Relaxed structures: In2Bi

One point defect at a time was put into In2Bi: Bi-on-In antisite (14-fold site); In vacancy (11-fold site); Bi vacancy. The perfect cell has 36 atoms. Its lattice was held, and the atoms relaxed.

In2Bi (P63/mmc), relaxed in LDA (Quantum ESPRESSO):
{"group": "P6_3/mmc", "cell": {"a": 5.406, "c": 6.377}, "sites": [["Bi", "2c", "1/3", "2/3", 0.25], ["In", "2a", 0, 0, 0], ["In", "2d", "1/3", "2/3", 0.75]]}

A neutral Bi-on-In antisite (14-fold site) in In2Bi (P63/mmc), 36-atom cell, relaxed in LDA (Quantum ESPRESSO):
{"group": "P-31m", "cell": {"a": 9.363, "c": 12.753}, "sites": [["Bi", "1a", 0, 0, 0], ["Bi", "6k", 0, 0.3266, 0.887], ["Bi", "6k", 0, 0.3315, 0.3876], ["In", "1b", 0, 0, 0.5], ["In", "2c", "1/3", "2/3", 0], ["In", "2d", "1/3", "2/3", 0.5], ["In", "2e", 0, 0, 0.2537], ["In", "4h", "1/3", "2/3", 0.2495], ["In", "6k", 0, 0.3353, 0.6402], ["In", "6k", 0, 0.3402, 0.1409]]}

A neutral In vacancy (11-fold site) in In2Bi (P63/mmc), 36-atom cell, relaxed in LDA (Quantum ESPRESSO):
{"group": "P-62m", "cell": {"a": 9.363, "c": 12.753}, "sites": [["Bi", "2e", 0, 0, 0.2525], ["Bi", "3f", 0, 0.3343, 0], ["Bi", "3g", 0, 0.3311, 0.5], ["Bi", "4h", "1/3", "2/3", 0.249], ["In", "1b", 0, 0, 0.5], ["In", "2c", "1/3", "2/3", 0], ["In", "2d", "1/3", "2/3", 0.5], ["In", "6i", 0, 0.3347, 0.2496], ["In", "6i", 0, 0.6652, 0.3736], ["In", "6i", 0, 0.6811, 0.1216]]}

A neutral Bi vacancy in In2Bi (P63/mmc), 36-atom cell, relaxed in LDA (Quantum ESPRESSO):
{"group": "P-62m", "cell": {"a": 9.363, "c": 12.753}, "sites": [["Bi", "1b", 0, 0, 0.5], ["Bi", "2c", "1/3", "2/3", 0], ["Bi", "2d", "1/3", "2/3", 0.5], ["Bi", "6i", 0, 0.3333, 0.2501], ["In", "2e", 0, 0, 0.2516], ["In", "3f", 0, 0.3106, 0], ["In", "3g", 0, 0.3333, 0.5], ["In", "4h", "1/3", "2/3", 0.2475], ["In", "6i", 0, 0.6654, 0.3741], ["In", "6i", 0, 0.6724, 0.1216]]}
